DyRu2BP (Cmcm)

This crystal was derived from YRu2CP (Cmcm) by replacing C by B, then replacing Y by Dy.

The geometry is from PBEsol (420 eV cutoff) under symmetry constraints. Values from the hybrid HSE06, the machine-learned potential MACE-MPA-0 and r2SCAN follow a separate relaxation.

Computing times, on virtual CPUs of a shared AMD EPYC server
Method | k-points | One run
PBEsol | 8×8×4 | 2.1 min on 2 CPUs
r2SCAN | 8×8×4 | 1.9 min on 4 CPUs
HSE06 | 8×8×4 | 18 min on 16 CPUs
HISS | 8×8×4 | 34 min on 16 CPUs
MACE-MPA-0 | n/a | under 1 s on 1 CPU
One run is the wall time to compute the 10-atom cell from scratch, at fixed geometry with those k-points, plus any analysis of its bands, orbitals and charges, which differs between methods.

The formation energy's elemental references include orthorhombic P. PBEsol: Without U the 4f levels lie too near the Fermi level. HSE06: An open 4f shell can settle in one of several states, which need not be the lowest. r2SCAN: Without U the 4f levels lie too near the Fermi level. HSE06 tends to make a metal's bands too wide and its moments too large, so a GGA is often nearer to measurement. The density of states is a broadened average over interpolated bands, and can be 20% or more from the value at the Fermi level itself. The spins were started parallel, and another order may lie lower.

data_DyRu2BP
_symmetry_space_group_name_H-M 'Cmcm'
_symmetry_Int_Tables_number 63
_cell_length_a 3.816
_cell_length_b 10.965
_cell_length_c 7.001
_cell_angle_alpha 90
_cell_angle_beta 90
_cell_angle_gamma 90
loop_
_atom_site_label
_atom_site_fract_x
_atom_site_fract_y
_atom_site_fract_z
B1 0 0 0
P1 0 0.2702 0.25
Dy1 0 0.548 0.25
Ru1 0 0.1711 0.5586

Property | PBEsol | HSE06 | MACE-MPA-0 | r2SCAN
Formation energy (eV/atom) | −0.719 | n/a | −0.732 | −0.774
Spin moment per atom (μB) | 0.97 | 1.00 | n/a | 0.98
Volume per atom (Å³) | 14.65 | 14.75 | 15.08 | 14.98
Bulk modulus (GPa) | n/a | n/a | 182 | n/a
Density of states at E_F (states/eV per atom) | 1.66 | 0.34 | n/a | 0.84

It has no band gap in PBEsol, and the states at the Fermi level are mainly Dy f and Ru d. It has none in HSE06 or HISS either.

At 0 K, MACE-MPA-0 finds no imaginary vibration in a supercell of 80 atoms.